Relaxed structures: In4P3As

In In4P3As, one In atom in 16 (site 3 of 4) was replaced by Sn or Pb. All runs used one cell of 32 atoms, in which the atoms and the lattice relaxed.

Sn substituting for In (site 3 of 4) in In4P3As (R3m), 1 in 16, relaxed in PBEsol (VASP):
{"group": "R3m", "cell": {"a": 8.426, "c": 41.133}, "sites": [["As", "3a", 0, 0, 0.5624], ["As", "9b", 0.1669, 0.3338, 0.8954], ["In", "3a", 0, 0, 0.2516], ["In", "3a", 0, 0, 0.4981], ["In", "3a", 0, 0, 0.7497], ["In", "9b", 0.0026, 0.5013, 0.0011], ["In", "9b", 0.1669, 0.3337, 0.8313], ["In", "9b", 0.167, 0.334, 0.5847], ["In", "9b", 0.1676, 0.3352, 0.0827], ["P", "3a", 0, 0, 0.0626], ["P", "3a", 0, 0, 0.3137], ["P", "3a", 0, 0, 0.8117], ["P", "9b", 0.0001, 0.5001, 0.8114], ["P", "9b", 0.0024, 0.5012, 0.3137], ["P", "9b", 0.167, 0.334, 0.3962], ["Sn", "3a", 0, 0, 0.0003]]}

Pb substituting for In (site 3 of 4) in In4P3As (R3m), 1 in 16, relaxed in PBEsol (VASP):
{"group": "R3m", "cell": {"a": 8.433, "c": 41.269}, "sites": [["As", "3a", 0, 0, 0.4387], ["As", "9b", 0.0003, 0.5001, 0.4378], ["In", "3a", 0, 0, 0.2504], ["In", "3a", 0, 0, 0.5021], ["In", "3a", 0, 0, 0.7482], ["In", "9b", 0.0001, 0.5, 0.5018], ["In", "9b", 0.002, 0.501, 0.25], ["In", "9b", 0.1674, 0.3347, 0.3324], ["In", "9b", 0.1677, 0.3354, 0.0823], ["P", "3a", 0, 0, 0.1884], ["P", "3a", 0, 0, 0.6862], ["P", "3a", 0, 0, 0.9348], ["P", "9b", 0, 0.5, 0.9372], ["P", "9b", 0.0002, 0.5001, 0.1882], ["P", "9b", 0.1741, 0.3482, 0.0207], ["Pb", "3a", 0, 0, 0.9999]]}
